Relaxed structures: NiF2

Biaxial strain was applied to NiF2 in the (001) plane. Positive strain is tensile. The atoms and the rest of the lattice relaxed, so that the only stress is the imposed one.

NiF2 (P42/mnm), +1% biaxial strain in the (001) plane, relaxed in PBEsol (GPAW) (doubtful):
{"group": "P4_2/mnm", "cell": {"a": 4.612, "c": 3.031}, "sites": [["F", "4f", 0.1984, 0.8016, 0.5], ["Ni", "2a", 0, 0, 0]]}

NiF2 (P42/mnm), +2% biaxial strain in the (001) plane, relaxed in PBEsol (GPAW) (doubtful):
{"group": "P4_2/mnm", "cell": {"a": 4.658, "c": 2.997}, "sites": [["F", "4f", 0.1983, 0.8017, 0.5], ["Ni", "2a", 0, 0, 0]]}

NiF2 (P42/mnm), +3% biaxial strain in the (001) plane, relaxed in PBEsol (GPAW) (doubtful):
{"group": "P4_2/mnm", "cell": {"a": 4.703, "c": 2.965}, "sites": [["F", "4f", 0.198, 0.802, 0.5], ["Ni", "2a", 0, 0, 0]]}

NiF2 (P42/mnm), +3% biaxial strain in the (001) plane, other dimensions held, relaxed in PBEsol (GPAW) (doubtful):
{"group": "P4_2/mnm", "cell": {"a": 4.703, "c": 3.065}, "sites": [["F", "4f", 0.1946, 0.8054, 0.5], ["Ni", "2a", 0, 0, 0]]}
